Relaxed structures: Mo4Se3Te5

Biaxial strain was applied to Mo4Se3Te5 in the (001) plane. Positive strain is tensile. Indices refer to the conventional cell of the ordered crystal (Pm). The atoms and the rest of the lattice relaxed, so that the only stress is the imposed one.

Mo4Se3Te5 (Pm), -2% biaxial strain in the (001) plane, relaxed in PBE+D3(BJ) (VASP):
{"group": "Pm", "cell": {"a": 6.097, "b": 3.307, "c": 13.472, "beta": 96.21}, "sites": [["Mo", "1a", 0.1975, 0, 0.0207], ["Mo", "1a", 0.6687, 0, 0.4782], ["Mo", "1b", 0.2948, 0.5, 0.4893], ["Mo", "1b", 0.8313, 0.5, 0.0045], ["Se", "1a", 0.0328, 0, 0.3852], ["Se", "1b", 0.1222, 0.5, 0.1528], ["Se", "1b", 0.5319, 0.5, 0.3465], ["Te", "1a", 0.4411, 0, 0.6396], ["Te", "1a", 0.6147, 0, 0.1282], ["Te", "1a", 0.9034, 0, 0.8543], ["Te", "1b", 0.4185, 0.5, 0.8978], ["Te", "1b", 0.9432, 0.5, 0.603]]}

Mo4Se3Te5 (Pm), -1% biaxial strain in the (001) plane, relaxed in PBE+D3(BJ) (VASP):
{"group": "Pm", "cell": {"a": 6.159, "b": 3.34, "c": 13.303, "beta": 96.2}, "sites": [["Mo", "1a", 0.1939, 0, 0.0215], ["Mo", "1a", 0.6714, 0, 0.4777], ["Mo", "1b", 0.2979, 0.5, 0.4886], ["Mo", "1b", 0.8292, 0.5, 0.0048], ["Se", "1a", 0.0366, 0, 0.3852], ["Se", "1b", 0.1189, 0.5, 0.1544], ["Se", "1b", 0.5361, 0.5, 0.3453], ["Te", "1a", 0.4427, 0, 0.6399], ["Te", "1a", 0.6109, 0, 0.1277], ["Te", "1a", 0.9012, 0, 0.8537], ["Te", "1b", 0.4159, 0.5, 0.899], ["Te", "1b", 0.9452, 0.5, 0.6022]]}

Mo4Se3Te5 (Pm), +1% biaxial strain in the (001) plane, relaxed in PBE+D3(BJ) (VASP):
{"group": "Pm", "cell": {"a": 6.283, "b": 3.408, "c": 12.981, "beta": 96.3}, "sites": [["Mo", "1a", 0.1896, 0, 0.0214], ["Mo", "1a", 0.674, 0, 0.4786], ["Mo", "1b", 0.3013, 0.5, 0.4888], ["Mo", "1b", 0.8276, 0.5, 0.0038], ["Se", "1a", 0.0409, 0, 0.3865], ["Se", "1b", 0.1151, 0.5, 0.1558], ["Se", "1b", 0.5409, 0.5, 0.3445], ["Te", "1a", 0.444, 0, 0.6423], ["Te", "1a", 0.6068, 0, 0.1256], ["Te", "1a", 0.8992, 0, 0.8508], ["Te", "1b", 0.4131, 0.5, 0.9], ["Te", "1b", 0.9475, 0.5, 0.6019]]}

Mo4Se3Te5 (Pm), +2% biaxial strain in the (001) plane, relaxed in PBE+D3(BJ) (VASP):
{"group": "Pm", "cell": {"a": 6.346, "b": 3.441, "c": 12.829, "beta": 96.47}, "sites": [["Mo", "1a", 0.1896, 0, 0.0203], ["Mo", "1a", 0.6733, 0, 0.4799], ["Mo", "1b", 0.3009, 0.5, 0.49], ["Mo", "1b", 0.8284, 0.5, 0.0024], ["Se", "1a", 0.041, 0, 0.3877], ["Se", "1b", 0.1155, 0.5, 0.1554], ["Se", "1b", 0.5403, 0.5, 0.345], ["Te", "1a", 0.4437, 0, 0.6444], ["Te", "1a", 0.6079, 0, 0.1242], ["Te", "1a", 0.8997, 0, 0.8486], ["Te", "1b", 0.413, 0.5, 0.8998], ["Te", "1b", 0.9468, 0.5, 0.6022]]}

Mo4Se3Te5 (Pm), +2% biaxial strain in the (001) plane, other dimensions held, relaxed in PBE+D3(BJ) (VASP):
{"group": "Pm", "cell": {"a": 6.346, "b": 3.441, "c": 13.135, "beta": 96.34}, "sites": [["Mo", "1a", 0.1884, 0, 0.0215], ["Mo", "1a", 0.6742, 0, 0.4782], ["Mo", "1b", 0.3023, 0.5, 0.4886], ["Mo", "1b", 0.8273, 0.5, 0.0043], ["Se", "1a", 0.043, 0, 0.3884], ["Se", "1b", 0.1148, 0.5, 0.1537], ["Se", "1b", 0.5419, 0.5, 0.3463], ["Te", "1a", 0.4446, 0, 0.6395], ["Te", "1a", 0.6057, 0, 0.124], ["Te", "1a", 0.898, 0, 0.8537], ["Te", "1b", 0.4125, 0.5, 0.9023], ["Te", "1b", 0.9474, 0.5, 0.5996]]}
